Crystal record: IrAgGe2 (Pmn21)

The starting structure is that of PtSi (Pnma), with Pt replaced by equal parts of Ir and Ag and Si replaced by Ge in one ordered arrangement.

Method
The geometry is from PBEsol (VASP, 500 eV cutoff) under symmetry constraints. Values from the machine-learned potential MACE-MPA-0 follow a separate relaxation.

Computing times, on virtual CPUs of a shared Intel Xeon server
Method | k-points | One run
PBEsol (VASP) | 11×7×6 | not given
r2SCAN (GPAW) | 11×7×6 | 3.3 min on 8 CPUs
MACE-MPA-0 | n/a | under 1 s on 1 CPU
One run is the wall time to compute the 8-atom cell from scratch, at fixed geometry with those k-points, plus any analysis of its bands, orbitals and charges, which differs between methods.

The density of states is a broadened average over interpolated bands, and can be 20% or more from the value at the Fermi level itself.

Properties
Method | Formation energy (eV/atom) | Volume per atom (Å³) | Bulk modulus (GPa) | Density of states at E_F (states/eV per atom)
PBEsol | −0.059 | 16.47 | n/a | 0.33
MACE-MPA-0 | −0.015 | 17.13 | 118 | n/a

It has no band gap in PBEsol.

Stability
At 0 K, MACE-MPA-0 finds no imaginary vibration in a supercell of 64 atoms.

Structure
{"space_group": "Pmn21 (No. 31)", "abc_angstrom": [3.684, 5.773, 6.195], "angles": [90, 90, 90], "sites": [["Ge", "2a", 0, 0.9191, 0.4113], ["Ge", "2a", 0, 0.4525, 0.087], ["Ag", "2a", 0, 0.7645, 0.8134], ["Ir", "2a", 0, 0.2435, 0.6883]]}